Relaxed structures: MgAu4Zn2Al

Films of MgAu4Zn2Al with (10-10) faces were cut to different thicknesses. Each has the bulk's composition, and bare surfaces. Indices refer to the conventional cell of the ordered crystal (R-3m). On the cubic axes of the simpler crystal in which Mg and Al aren't told apart, (10-10) is of the type {211}. The in-plane lattice was held at the bulk's, and all atoms relaxed.

The (10-10) surface of MgAu4Zn2Al (R-3m), 3.9 Å film, relaxed in r2SCAN:
24
Lattice="22.0644 0 0 0 4.5026 0 0 0 15.5868" pbc="T T F"
Au 11.995 2.251 6.168
Mg 14.752 2.251 6.293
Au 6.273 2.251 6.449
Zn 8.927 2.251 6.532
Au 17.641 2.251 6.548
Zn 20.436 2.251 6.732
Au 1.115 2.251 6.822
Al 3.731 2.251 7.099
Au 10.251 0 7.195
Zn 13.022 0 7.318
Au 15.727 0 7.58
Mg 7.355 0 7.793
Al 18.387 0 7.793
Au 21.047 0 8.006
Zn 1.688 0 8.269
Au 4.459 0 8.392
Al 10.978 2.251 8.488
Au 13.594 2.251 8.765
Zn 16.338 2.251 8.855
Au 19.133 2.251 9.039
Zn 5.782 2.251 9.055
Au 8.437 2.251 9.138
Mg 22.022 2.251 9.293
Au 2.715 2.251 9.419

The (10-10) surface of MgAu4Zn2Al (R-3m), 3.9 Å film, relaxed in PBEsol:
24
Lattice="21.9472 0 0 0 4.4806 0 0 0 15.5868" pbc="T T F"
Au 11.875 2.24 6.239
Mg 14.676 2.24 6.257
Au 6.26 2.24 6.476
Zn 8.918 2.24 6.525
Au 17.531 2.24 6.566
Zn 20.307 2.24 6.716
Au 1.055 2.24 6.863
Al 3.704 2.24 7.016
Au 10.206 0 7.27
Zn 12.941 0 7.349
Au 15.629 0 7.607
Mg 7.316 0 7.793
Al 18.289 0 7.793
Au 20.95 0 7.98
Zn 1.691 0 8.238
Au 4.425 0 8.317
Al 10.928 2.24 8.571
Au 13.576 2.24 8.723
Zn 16.272 2.24 8.871
Au 19.048 2.24 9.021
Zn 5.714 2.24 9.062
Au 8.372 2.24 9.111
Au 2.756 2.24 9.347
Mg 21.903 2.24 9.33

The (10-10) surface of MgAu4Zn2Al (R-3m), 5.2 Å film, relaxed in r2SCAN:
32
Lattice="22.0644 0 0 0 4.5026 0 0 0 16.8802" pbc="T T F"
Au 9.761 0 6.693
Zn 12.607 0 6.681
Zn 8.545 2.251 6.661
Au 15.34 0 6.825
Au 5.792 2.251 6.797
Au 11.384 2.251 6.762
Au 4.122 0 6.984
Au 0.362 2.251 7.004
Zn 1.482 0 7.248
Mg 7.069 0 7.177
Au 17.007 2.251 7.197
Au 20.749 0 7.255
Al 3.013 2.251 7.27
Mg 14.068 2.251 7.359
Zn 19.631 2.251 7.39
Al 18.115 0 7.533
Al 11.304 2.251 9.347
Zn 9.788 0 9.49
Mg 15.351 0 9.521
Al 4.342 0 9.611
Zn 5.873 2.251 9.632
Au 8.67 2.251 9.625
Au 12.412 0 9.683
Mg 0.286 2.251 9.703
Au 6.993 0 9.876
Au 3.233 2.251 9.896
Au 1.563 0 10.083
Au 18.036 0 10.118
Au 14.079 2.251 10.056
Zn 20.875 0 10.219
Zn 16.812 2.251 10.199
Au 19.658 2.251 10.187

The (10-10) surface of MgAu4Zn2Al (R-3m), 5.2 Å film, relaxed in PBEsol:
32
Lattice="21.9472 0 0 0 4.4806 0 0 0 16.8802" pbc="T T F"
Au 9.756 0 6.705
Zn 12.57 0 6.702
Zn 8.534 2.24 6.706
Au 11.339 2.24 6.707
Au 15.3 0 6.83
Au 5.774 2.24 6.852
Au 4.135 0 6.99
Au 0.375 2.24 6.964
Mg 7.073 0 7.24
Zn 1.503 0 7.26
Au 20.687 0 7.331
Al 3.009 2.24 7.268
Au 16.918 2.24 7.292
Mg 14.009 2.24 7.365
Zn 19.543 2.24 7.434
Al 18.054 0 7.595
Al 11.209 2.24 9.286
Zn 9.72 0 9.446
Mg 15.254 0 9.516
Au 8.576 2.24 9.549
Al 4.307 0 9.612
Au 12.345 0 9.588
Mg 0.243 2.24 9.64
Zn 5.813 2.24 9.62
Au 6.941 0 9.917
Au 3.181 2.24 9.891
Au 1.541 0 10.029
Au 13.963 2.24 10.05
Au 17.924 0 10.174
Zn 20.729 0 10.175
Zn 16.693 2.24 10.178
Au 19.507 2.24 10.175

The (10-10) surface of MgAu4Zn2Al (R-3m), 6.5 Å film, relaxed in r2SCAN:
40
Lattice="22.0644 0 0 0 4.5026 0 0 0 18.1737" pbc="T T F"
Mg 14.907 2.251 6.31
Au 1.137 2.251 6.581
Au 17.706 2.251 6.593
Zn 20.406 2.251 6.573
Zn 2.252 0 6.662
Au 6.431 2.251 6.736
Au 11.925 2.251 6.671
Al 3.793 2.251 6.816
Au 21.522 0 6.852
Zn 9.125 2.251 6.858
Zn 13.249 0 7.12
Al 18.887 0 7.408
Au 16.039 0 7.458
Au 10.353 0 7.663
Mg 7.441 0 7.924
Au 4.5 0 8.083
Au 13.765 2.251 8.798
Zn 16.425 2.251 8.945
Au 19.282 2.251 8.978
Mg 0 2.251 9.087
Al 11.032 2.251 9.087
Au 2.782 2.251 9.195
Zn 5.639 2.251 9.228
Au 8.299 2.251 9.376
Au 17.564 0 10.091
Mg 14.624 0 10.25
Au 11.711 0 10.511
Au 6.025 0 10.716
Al 3.177 0 10.765
Zn 8.816 0 11.053
Au 0.542 0 11.321
Zn 12.939 2.251 11.316
Au 15.633 2.251 11.438
Al 18.272 2.251 11.358
Zn 19.812 0 11.511
Au 10.139 2.251 11.503
Zn 1.658 2.251 11.601
Au 4.359 2.251 11.581
Au 20.928 2.251 11.593
Mg 7.158 2.251 11.864

The (10-10) surface of MgAu4Zn2Al (R-3m), 6.5 Å film, relaxed in PBEsol:
40
Lattice="21.9472 0 0 0 4.4806 0 0 0 18.1737" pbc="T T F"
Mg 14.806 2.24 6.324
Au 1.102 2.24 6.597
Au 17.6 2.24 6.645
Zn 20.275 2.24 6.597
Au 6.392 2.24 6.739
Au 11.841 2.24 6.685
Zn 2.206 0 6.772
Al 3.773 2.24 6.76
Zn 9.076 2.24 6.838
Au 21.392 0 6.928
Zn 13.152 0 7.24
Au 15.942 0 7.496
Al 18.768 0 7.496
Au 10.303 0 7.693
Mg 7.409 0 7.909
Au 4.501 0 8.052
Au 13.681 2.24 8.813
Zn 16.333 2.24 8.961
Au 19.162 2.24 9.032
Mg 0 2.24 9.087
Au 2.785 2.24 9.141
Al 10.974 2.24 9.087
Zn 5.614 2.24 9.212
Au 8.266 2.24 9.361
Au 17.446 0 10.122
Mg 14.538 0 10.264
Au 11.644 0 10.481
Al 3.179 0 10.678
Au 6.005 0 10.677
Zn 8.795 0 10.933
Au 0.555 0 11.246
Zn 12.871 2.24 11.335
Zn 19.741 0 11.402
Au 15.555 2.24 11.435
Al 18.175 2.24 11.414
Au 4.347 2.24 11.528
Au 10.106 2.24 11.488
Zn 1.672 2.24 11.576
Au 20.845 2.24 11.577
Mg 7.141 2.24 11.849
